Relaxed structures: VW8Mo4

Films of VW8Mo4 with (10-11) faces were cut to different thicknesses. Each has the bulk's composition, and bare surfaces. Indices refer to the conventional cell of the ordered crystal (R-3m). The in-plane lattice was held at the bulk's, and all atoms relaxed.

The (10-11) surface of VW8Mo4 (R-3m), 3.8 Å film, relaxed in r2SCAN:
13
Lattice="4.4558 0 0 -2.2279 11.8736 0 0 0 16.5186" pbc="T T F"
W 2.228 7.169 6.874
Mo 2.228 9.858 6.996
W 0 0.672 7.258
W 0 3.359 7.349
Mo 0 6.093 7.885
W 0 8.763 8.113
V 0 11.456 8.259
W 2.228 2.276 8.405
Mo 2.228 4.946 8.634
W 2.228 7.68 9.17
W 2.228 10.367 9.26
Mo 0 1.181 9.523
W 0 3.87 9.645

The (10-11) surface of VW8Mo4 (R-3m), 3.8 Å film, relaxed in PBEsol:
13
Lattice="4.4304 0 0 -2.2152 11.8165 0 0 0 16.5186" pbc="T T F"
W 2.215 7.125 6.875
Mo 2.215 9.8 7.013
W 0 0.655 7.251
W 0 3.337 7.351
Mo 0 6.056 7.878
W 0 8.714 8.118
V 0 11.401 8.259
W 2.215 2.272 8.401
Mo 2.215 4.93 8.641
W 2.215 7.649 9.167
W 2.215 10.331 9.268
Mo 0 1.186 9.506
W 0 3.861 9.644

The (10-11) surface of VW8Mo4 (R-3m), 7.6 Å film, relaxed in r2SCAN:
26
Lattice="4.4558 0 0 -2.2279 11.8736 0 0 0 20.333" pbc="T T F"
W 2.228 7.193 6.755
Mo 2.228 9.882 6.955
W 0 0.658 7.259
W 0 3.34 7.461
Mo 0 6.08 7.729
W 0 8.788 7.945
V 0 11.469 8.245
W 2.228 2.263 8.48
Mo 2.228 4.978 8.74
W 2.228 7.711 9.181
W 2.228 10.421 9.428
Mo 0 1.216 9.706
W 0 3.942 9.975
W 0 6.68 10.358
Mo 0 9.406 10.627
W 2.228 0.201 10.905
W 2.228 2.911 11.152
Mo 2.228 5.644 11.593
W 2.228 8.359 11.853
V 2.228 11.026 12.088
W 0 1.834 12.388
Mo 0 4.542 12.604
W 0 7.281 12.872
W 0 9.964 13.074
Mo 2.228 0.739 13.378
W 2.228 3.429 13.578

The (10-11) surface of VW8Mo4 (R-3m), 7.6 Å film, relaxed in PBEsol:
26
Lattice="4.4304 0 0 -2.2152 11.8165 0 0 0 20.333" pbc="T T F"
W 2.215 7.161 6.772
Mo 2.215 9.836 6.978
W 0 0.654 7.272
W 0 3.327 7.472
Mo 0 6.049 7.741
W 0 8.742 7.955
V 0 11.416 8.257
W 2.215 2.249 8.485
Mo 2.215 4.955 8.74
W 2.215 7.675 9.195
W 2.215 10.375 9.439
Mo 0 1.215 9.709
W 0 3.927 9.976
W 0 6.643 10.357
Mo 0 9.356 10.624
W 2.215 0.196 10.894
W 2.215 2.895 11.138
Mo 2.215 5.615 11.593
W 2.215 8.322 11.848
V 2.215 10.972 12.076
W 0 1.828 12.378
Mo 0 4.521 12.592
W 0 7.244 12.861
W 0 9.917 13.061
Mo 2.215 0.735 13.355
W 2.215 3.41 13.561
